Relaxed structures: MgH4ZnO4

One point defect at a time was put into a sheet of MgH4ZnO4: H vacancy (site 1 of 2); O vacancy (2-fold site); O vacancy (3-fold site). The perfect cell has 20 atoms. Its lattice was held, and the atoms relaxed.

A sheet of MgH4ZnO4, relaxed in PBE (VASP):
20
Lattice="5.5451 3.204 0 -5.5451 3.204 0 0 0 17.0448" pbc="T T F"
H 0.961 1.602 6.521
H -1.903 3.204 6.515
H 3.642 3.204 6.515
H 0.961 4.806 6.521
O 0.893 1.602 7.486
O -1.822 3.204 7.479
O 3.723 3.204 7.479
O 0.893 4.806 7.486
Mg 0 0 8.522
Zn -2.773 1.602 8.522
Zn 2.773 1.602 8.522
Mg 0 3.204 8.522
O -0.893 1.602 9.559
O -3.723 3.204 9.566
O 1.822 3.204 9.566
O -0.893 4.806 9.559
H -0.961 1.602 10.523
H -3.642 3.204 10.53
H 1.903 3.204 10.53
H -0.961 4.806 10.523

A neutral H vacancy (site 1 of 2) in a sheet of MgH4ZnO4, 20-atom cell, spin-polarized, relaxed in PBE (VASP):
19
Lattice="5.5451 3.204 0 -5.5451 3.204 0 0 0 17.0448" pbc="T T F"
H 0.995 1.605 6.496
H -1.973 3.204 6.503
H 0.995 4.802 6.496
H 3.57 3.204 6.592
O 0.886 1.612 7.458
O -1.814 3.204 7.458
O 0.886 4.796 7.458
O 3.676 3.204 7.556
Mg -5.51 3.204 8.543
Mg 0.01 3.204 8.503
Zn -2.779 1.63 8.588
Zn -2.779 4.778 8.588
O -0.867 1.608 9.542
O -3.649 3.204 9.486
O -0.867 4.8 9.542
O 1.823 3.204 9.565
H -0.948 1.648 10.505
H 1.843 3.204 10.534
H -0.948 4.76 10.505

A neutral O vacancy (2-fold site) in a sheet of MgH4ZnO4, 20-atom cell, relaxed in PBE (VASP):
19
Lattice="5.5451 3.204 0 -5.5451 3.204 0 0 0 17.0448" pbc="T T F"
H -1.809 3.204 6.53
H 1.063 1.555 6.603
H 3.446 3.204 6.588
H 1.063 4.853 6.603
O -1.779 3.204 7.499
O 3.582 3.204 7.546
O 0.875 1.563 7.552
O 0.875 4.845 7.552
Mg 5.401 3.204 8.452
Mg 0.015 3.204 8.565
Zn -2.818 1.696 8.665
Zn -2.818 4.712 8.665
H -3.441 3.204 9.53
O -0.864 1.581 9.59
O 1.823 3.204 9.638
O -0.864 4.827 9.59
H -0.924 1.557 10.555
H 1.821 3.204 10.607
H -0.924 4.851 10.555

A neutral O vacancy (3-fold site) in a sheet of MgH4ZnO4, 20-atom cell, relaxed in PBE (VASP):
19
Lattice="5.5451 3.204 0 -5.5451 3.204 0 0 0 17.0448" pbc="T T F"
H -1.83 3.129 6.462
H 3.715 3.279 6.462
H 0.872 4.806 6.509
H 1.105 1.602 7.441
O -1.784 3.181 7.429
O 3.761 3.227 7.429
O 0.873 4.806 7.477
Zn 2.613 1.602 8.276
Zn -2.766 1.602 8.472
Mg -0.035 3.266 8.552
Mg -0.035 6.346 8.552
O -0.844 1.602 9.494
O -3.739 3.178 9.507
O 1.806 3.23 9.507
O -1.001 4.806 9.527
H -0.839 1.602 10.462
H -3.581 3.241 10.461
H 1.964 3.167 10.461
H -1.148 4.806 10.482
